Relaxed structures: Sr2ZrRuO6

A uniaxial stress strained Sr2ZrRuO6 along [001]. Positive strain is tensile. The atoms and the rest of the lattice relaxed, so that the only stress is the imposed one.

Sr2ZrRuO6 (P4/mmm), spin-polarized, unstable to distortion according to a learned potential, relaxed in PBEsol (VASP):
{"group": "P4/mmm", "cell": {"a": 5.688, "c": 3.997}, "sites": [["O", "1b", 0, 0, 0.5], ["O", "1d", 0.5, 0.5, 0.5], ["O", "4j", 0.2445, 0.2445, 0], ["Ru", "1a", 0, 0, 0], ["Sr", "2e", 0, 0.5, 0.5], ["Zr", "1c", 0.5, 0.5, 0]]}

Sr2ZrRuO6 (P4/mmm), -0.5% uniaxial strain along [001], spin-polarized, relaxed in PBEsol (VASP):
{"group": "P4/mmm", "cell": {"a": 5.695, "c": 3.977}, "sites": [["O", "1b", 0, 0, 0.5], ["O", "1d", 0.5, 0.5, 0.5], ["O", "4j", 0.2445, 0.2445, 0], ["Ru", "1a", 0, 0, 0], ["Sr", "2e", 0, 0.5, 0.5], ["Zr", "1c", 0.5, 0.5, 0]]}

Sr2ZrRuO6 (P4/mmm), -1% uniaxial strain along [001], spin-polarized, relaxed in PBEsol (VASP):
{"group": "P4/mmm", "cell": {"a": 5.702, "c": 3.957}, "sites": [["O", "1b", 0, 0, 0.5], ["O", "1d", 0.5, 0.5, 0.5], ["O", "4j", 0.2446, 0.2446, 0], ["Ru", "1a", 0, 0, 0], ["Sr", "2e", 0, 0.5, 0.5], ["Zr", "1c", 0.5, 0.5, 0]]}

Sr2ZrRuO6 (P4/mmm), -1.5% uniaxial strain along [001], spin-polarized, relaxed in PBEsol (VASP):
{"group": "P4/mmm", "cell": {"a": 5.709, "c": 3.937}, "sites": [["O", "1b", 0, 0, 0.5], ["O", "1d", 0.5, 0.5, 0.5], ["O", "4j", 0.2447, 0.2447, 0], ["Ru", "1a", 0, 0, 0], ["Sr", "2e", 0, 0.5, 0.5], ["Zr", "1c", 0.5, 0.5, 0]]}

Sr2ZrRuO6 (P4/mmm), -1.5% uniaxial strain along [001], other dimensions held, spin-polarized, relaxed in PBEsol (VASP):
{"group": "P4/mmm", "cell": {"a": 5.688, "c": 3.937}, "sites": [["O", "1b", 0, 0, 0.5], ["O", "1d", 0.5, 0.5, 0.5], ["O", "4j", 0.2446, 0.2446, 0], ["Ru", "1a", 0, 0, 0], ["Sr", "2e", 0, 0.5, 0.5], ["Zr", "1c", 0.5, 0.5, 0]]}
